Relaxed structures: Sr2H3NO6

The amount of P in Sr2H3NO6 was varied, by putting it in place of one N atom in cells of 72 and 48 atoms. In each cell the atoms and the lattice relaxed.

Sr2H3NO6 (P-62m), relaxed in HSE06:
{"group": "P-62m", "cell": {"a": 6.637, "c": 3.566}, "sites": [["H", "3g", 0, 0.6891, 0.5], ["N", "1a", 0, 0, 0], ["O", "3f", 0, 0.1868, 0], ["O", "3g", 0, 0.5444, 0.5], ["Sr", "2c", "1/3", "2/3", 0]]}

Sr2H3NO6 (P-62m), relaxed in r2SCAN+D3(BJ)-ATM:
{"group": "P-62m", "cell": {"a": 6.574, "c": 3.542}, "sites": [["H", "3g", 0, 0.6928, 0.5], ["N", "1a", 0, 0, 0], ["O", "3f", 0, 0.1904, 0], ["O", "3g", 0, 0.5463, 0.5], ["Sr", "2c", "1/3", "2/3", 0]]}

P substituting for N in Sr2H3NO6 (P-62m), 16.7% P, relaxed in HSE06:
{"group": "R3m", "cell": {"a": 11.55, "c": 21.437}, "sites": [["H", "9b", 0.2032, 0.1016, 0.4194], ["H", "9b", 0.2036, 0.1018, 0.2476], ["H", "9b", 0.2082, 0.1041, 0.7494], ["H", "9b", 0.2089, 0.1044, 0.5836], ["H", "9b", 0.2093, 0.1046, 0.9139], ["H", "9b", 0.2105, 0.1053, 0.0863], ["N", "3a", 0, 0, 0.1641], ["N", "3a", 0, 0, 0.3331], ["N", "3a", 0, 0, 0.5015], ["N", "3a", 0, 0, 0.6668], ["N", "3a", 0, 0, 0.8342], ["O", "9b", 0.062, 0.124, 0.3331], ["O", "9b", 0.062, 0.124, 0.5015], ["O", "9b", 0.062, 0.124, 0.1638], ["O", "9b", 0.062, 0.124, 0.8344], ["O", "9b", 0.062, 0.124, 0.6668], ["O", "9b", 0.0734, 0.1469, 0.0004], ["O", "9b", 0.1802, 0.3604, 0.7499], ["O", "9b", 0.1808, 0.3617, 0.5832], ["O", "9b", 0.1809, 0.3617, 0.2501], ["O", "9b", 0.1812, 0.3624, 0.4169], ["O", "9b", 0.1835, 0.3671, 0.9148], ["O", "9b", 0.1838, 0.3675, 0.085], ["P", "3a", 0, 0, 0.0004], ["Sr", "18c", 0, 0.3326, 0.5], ["Sr", "18c", 0.0025, 0.3358, 0]]}

P substituting for N in Sr2H3NO6 (P-62m), 16.7% P, relaxed in PBEsol:
{"group": "R3m", "cell": {"a": 11.433, "c": 21.184}, "sites": [["H", "9b", 0.2002, 0.1001, 0.4195], ["H", "9b", 0.201, 0.1005, 0.2478], ["H", "9b", 0.2055, 0.1028, 0.7495], ["H", "9b", 0.2061, 0.103, 0.9137], ["H", "9b", 0.2062, 0.1031, 0.5833], ["H", "9b", 0.208, 0.104, 0.0866], ["N", "3a", 0, 0, 0.1638], ["N", "3a", 0, 0, 0.3329], ["N", "3a", 0, 0, 0.5016], ["N", "3a", 0, 0, 0.6667], ["N", "3a", 0, 0, 0.8339], ["O", "9b", 0.0634, 0.1267, 0.3328], ["O", "9b", 0.0634, 0.1268, 0.5016], ["O", "9b", 0.0634, 0.1268, 0.8341], ["O", "9b", 0.0634, 0.1268, 0.1635], ["O", "9b", 0.0634, 0.1268, 0.6667], ["O", "9b", 0.0749, 0.1498, 0.001], ["O", "9b", 0.1802, 0.3605, 0.7499], ["O", "9b", 0.1809, 0.3619, 0.25], ["O", "9b", 0.1812, 0.3623, 0.5833], ["O", "9b", 0.1813, 0.3627, 0.417], ["O", "9b", 0.1836, 0.3672, 0.9149], ["O", "9b", 0.184, 0.3681, 0.0848], ["P", "3a", 0, 0, 0.0009], ["Sr", "18c", 0.0001, 0.3327, 0.5], ["Sr", "18c", 0.0002, 0.331, 0.3334]]}

P substituting for N in Sr2H3NO6 (P-62m), 16.7% P, relaxed in r2SCAN:
{"group": "R3m", "cell": {"a": 11.483, "c": 21.358}, "sites": [["H", "9b", 0.2013, 0.1007, 0.4193], ["H", "9b", 0.2015, 0.1007, 0.2477], ["H", "9b", 0.2061, 0.1031, 0.7495], ["H", "9b", 0.2072, 0.1036, 0.5834], ["H", "9b", 0.2077, 0.1039, 0.9138], ["H", "9b", 0.2091, 0.1046, 0.0864], ["N", "3a", 0, 0, 0.1638], ["N", "3a", 0, 0, 0.3332], ["N", "3a", 0, 0, 0.5015], ["N", "3a", 0, 0, 0.6666], ["N", "3a", 0, 0, 0.8346], ["O", "9b", 0.063, 0.1259, 0.3332], ["O", "9b", 0.063, 0.1259, 0.5015], ["O", "9b", 0.063, 0.126, 0.1635], ["O", "9b", 0.063, 0.126, 0.8348], ["O", "9b", 0.063, 0.126, 0.6666], ["O", "9b", 0.0741, 0.1483, 0.0003], ["O", "9b", 0.1805, 0.361, 0.7499], ["O", "9b", 0.1812, 0.3623, 0.5834], ["O", "9b", 0.1813, 0.3625, 0.25], ["O", "9b", 0.1818, 0.3636, 0.417], ["O", "9b", 0.1842, 0.3683, 0.9149], ["O", "9b", 0.1843, 0.3685, 0.0848], ["P", "3a", 0, 0, 0.0003], ["Sr", "18c", 0, 0.3326, 0.5], ["Sr", "18c", 0.0002, 0.331, 0.3333]]}

P substituting for N in Sr2H3NO6 (P-62m), 16.7% P, relaxed in r2SCAN+D3(BJ)-ATM:
{"group": "R3m", "cell": {"a": 11.445, "c": 21.273}, "sites": [["H", "9b", 0.2004, 0.1002, 0.2477], ["H", "9b", 0.2008, 0.1004, 0.4192], ["H", "9b", 0.2052, 0.1026, 0.7496], ["H", "9b", 0.2066, 0.1033, 0.5833], ["H", "9b", 0.2075, 0.1037, 0.9138], ["H", "9b", 0.2086, 0.1043, 0.0865], ["N", "3a", 0, 0, 0.1636], ["N", "3a", 0, 0, 0.3334], ["N", "3a", 0, 0, 0.5014], ["N", "3a", 0, 0, 0.6665], ["N", "3a", 0, 0, 0.835], ["O", "9b", 0.0631, 0.1263, 0.3334], ["O", "9b", 0.0632, 0.1263, 0.5014], ["O", "9b", 0.0632, 0.1264, 0.1633], ["O", "9b", 0.0632, 0.1264, 0.8353], ["O", "9b", 0.0632, 0.1264, 0.6666], ["O", "9b", 0.0743, 0.1487, 0.9999], ["O", "9b", 0.1806, 0.3612, 0.7498], ["O", "9b", 0.1811, 0.3623, 0.5834], ["O", "9b", 0.1814, 0.3628, 0.2499], ["O", "9b", 0.1821, 0.3642, 0.4171], ["O", "9b", 0.1844, 0.3688, 0.0847], ["O", "9b", 0.1845, 0.3691, 0.9149], ["P", "3a", 0, 0, 0], ["Sr", "18c", 0, 0.3326, 0.5], ["Sr", "18c", 0.0003, 0.331, 0.3333]]}

P substituting for N in Sr2H3NO6 (P-62m), 25% P, relaxed in HSE06:
{"group": "P-62m", "cell": {"a": 6.685, "c": 14.305}, "sites": [["H", "6i", 0, 0.6874, 0.3762], ["H", "6i", 0, 0.6908, 0.134], ["N", "1b", 0, 0, 0.5], ["N", "2e", 0, 0, 0.2524], ["O", "3f", 0, 0.2198, 0], ["O", "3g", 0, 0.1856, 0.5], ["O", "6i", 0, 0.1856, 0.2521], ["O", "6i", 0, 0.5437, 0.3759], ["O", "6i", 0, 0.5477, 0.1288], ["P", "1a", 0, 0, 0], ["Sr", "2c", "1/3", "2/3", 0], ["Sr", "2d", "1/3", "2/3", 0.5], ["Sr", "4h", "1/3", "2/3", 0.2512]]}

P substituting for N in Sr2H3NO6 (P-62m), 25% P, relaxed in PBEsol:
{"group": "P-62m", "cell": {"a": 6.618, "c": 14.128}, "sites": [["H", "6i", 0, 0.6912, 0.3762], ["H", "6i", 0, 0.6953, 0.1344], ["N", "1b", 0, 0, 0.5], ["N", "2e", 0, 0, 0.2523], ["O", "3f", 0, 0.2242, 0], ["O", "3g", 0, 0.1897, 0.5], ["O", "6i", 0, 0.1898, 0.252], ["O", "6i", 0, 0.5438, 0.3758], ["O", "6i", 0, 0.5486, 0.1285], ["P", "1a", 0, 0, 0], ["Sr", "2c", "1/3", "2/3", 0], ["Sr", "2d", "1/3", "2/3", 0.5], ["Sr", "4h", "1/3", "2/3", 0.2511]]}

P substituting for N in Sr2H3NO6 (P-62m), 25% P, relaxed in r2SCAN:
{"group": "P-62m", "cell": {"a": 6.646, "c": 14.248}, "sites": [["H", "6i", 0, 0.69, 0.3762], ["H", "6i", 0, 0.6936, 0.1341], ["N", "1b", 0, 0, 0.5], ["N", "2e", 0, 0, 0.2526], ["O", "3f", 0, 0.2219, 0], ["O", "3g", 0, 0.1885, 0.5], ["O", "6i", 0, 0.1885, 0.2523], ["O", "6i", 0, 0.5449, 0.3758], ["O", "6i", 0, 0.5493, 0.1284], ["P", "1a", 0, 0, 0], ["Sr", "2c", "1/3", "2/3", 0], ["Sr", "2d", "1/3", "2/3", 0.5], ["Sr", "4h", "1/3", "2/3", 0.2512]]}

P substituting for N in Sr2H3NO6 (P-62m), 25% P, relaxed in r2SCAN+D3(BJ)-ATM:
{"group": "P-62m", "cell": {"a": 6.624, "c": 14.191}, "sites": [["H", "6i", 0, 0.691, 0.3762], ["H", "6i", 0, 0.6946, 0.1343], ["N", "1b", 0, 0, 0.5], ["N", "2e", 0, 0, 0.2527], ["O", "3f", 0, 0.2225, 0], ["O", "3g", 0, 0.1891, 0.5], ["O", "6i", 0, 0.1891, 0.2524], ["O", "6i", 0, 0.5454, 0.3758], ["O", "6i", 0, 0.5499, 0.1284], ["P", "1a", 0, 0, 0], ["Sr", "2c", "1/3", "2/3", 0], ["Sr", "2d", "1/3", "2/3", 0.5], ["Sr", "4h", "1/3", "2/3", 0.2512]]}
